Computed properties of TaWMo2As4 (P-6m2)

TaWMo2As4 was derived from TaWMo2N4 (P3m1; itself made from WN by substitution) by replacing N by C, then replacing C by As.

We optimised the atoms and lattice with plane-wave PBEsol in VASP, keeping the symmetry. For comparison we relaxed it with the machine-learned potential SevenNet-l3i5.

Computing times, on virtual CPUs of a shared server
Method | k-points | One run
PBEsol (VASP) | 10×10×4 | 3.5 min on 1 CPU
r2SCAN (VASP) | 10×10×4 | 5.6 min on 2 CPUs
SevenNet-l3i5 | n/a | under 1 s on 1 CPU
One run is the wall time to compute the 8-atom cell from scratch, at fixed geometry with those k-points, plus any analysis of its bands, orbitals and charges, which differs between methods.

A machine-learned potential finds that this structure, once disturbed, distorts and gains at least 488 meV per atom. The density of states is a broadened average over interpolated bands, and can be 20% or more from the value at the Fermi level itself.

Formation energy (eV/atom): PBEsol gives 0.457, SevenNet-l3i5 gives 0.268
Volume per atom (Å³): PBEsol gives 20.23, SevenNet-l3i5 gives 20.50
Density of states at E_F (states/eV per atom): PBEsol gives 1.03

It has no band gap in PBEsol, and the states at the Fermi level are mainly Mo d and W d.

At 0 K, SevenNet-l3i5 finds it unstable, with imaginary vibration at the zone centre (down to 129i cm⁻¹). In PBEsol it is unstable against its elements.

{"space_group": "P-6m2 (No. 187)", "abc_angstrom": [4.283, 4.283, 10.188], "angles": [90, 90, 120], "sites": [["As", "1e", 0.6667, 0.3333, 0], ["As", "2g", 0, 0, 0.2462], ["As", "1f", 0.6667, 0.3333, 0.5], ["Mo", "2i", 0.6667, 0.3333, 0.2582], ["Ta", "1b", 0, 0, 0.5], ["W", "1a", 0, 0, 0]]}